Crystal record: BiAlSb2S6 (R3m)

This crystal was modelled from BiInSb2Te6 (R3m; itself made from BiSb3Te6 by substitution) by replacing Te by S, then replacing In by Al.

We optimised the atoms and lattice with plane-wave r2SCAN+D3(BJ) in our DFT code, keeping the symmetry. For comparison we relaxed it with the hybrid HSE06+D3(BJ) (our DFT code).

Computing times, on virtual CPUs of a shared AMD EPYC server
Method | k-points | One run
r2SCAN+D3(BJ) (our DFT code) | 7×7×7 | 1.7 min on 1 CPU
r2SCAN+D3(BJ)-ATM (our DFT code) | 7×7×7 | 50 s on 1 CPU
M08-HX (VASP) | 4×4×4 | not given
HSE06+D3(BJ) (our DFT code) | 4×4×4 | 83 s on 2 CPUs
One run is the wall time to compute the 10-atom cell from scratch, at fixed geometry with those k-points, plus any analysis of its bands, orbitals and charges, which differs between methods. Semilocal runs correct the energies, forces and stresses of HSE06+D3(BJ) (our DFT code) for a coarse k-mesh, and a single run's time leaves them out.

Spin-orbit coupling is left out of the properties listed below, though the crystal holds Bi and Sb. The formation energy's elemental references include the S8 molecule. HSE06+D3(BJ) (our DFT code): In tests on layered crystals, this functional made a layer's own lattice about 1% too small, and put the layers about 3% too close. The HSE06+D3(BJ) k-mesh is coarse, which can put its gap about 0.05 eV off.

Band gap (eV): r2SCAN+D3(BJ) gives 0.97, HSE06+D3(BJ) gives 0.97
Formation energy (eV/atom): r2SCAN+D3(BJ) gives −0.541, HSE06+D3(BJ) gives −0.551
Volume per atom (Å³): r2SCAN+D3(BJ) gives 23.10, HSE06+D3(BJ) gives 21.95

In r2SCAN+D3(BJ) the gap is nearly direct; the valence edge is mainly S p. M08-HX typically makes a semiconductor's gap 2.1 eV too wide. The hybrid M08-HX in the program VASP disagrees on the band gap, giving 3.21 eV. Local-orbital LDA in the program SIESTA disagrees on the band gap, giving 0.21 eV. LMBJ in the program VASP has no result, as it failed a test of convergence.

At 0 K, r2SCAN+D3(BJ) finds no imaginary vibration at the zone centre.

{"space_group": "R3m (No. 160, hexagonal axes)", "abc_angstrom": [3.8, 3.8, 55.409], "angles": [90, 90, 120], "sites": [["Al", "3a", 0, 0, 0.301], ["Sb", "3a", 0, 0, 0.6957], ["Sb", "3a", 0, 0, 0.7998], ["S", "3a", 0, 0, 0.6163], ["S", "3a", 0, 0, 0.1067], ["S", "3a", 0, 0, 0.896], ["S", "3a", 0, 0, 0.3883], ["S", "3a", 0, 0, 0.9952], ["S", "3a", 0, 0, 0.4993], ["Bi", "3a", 0, 0, 0.2015]]}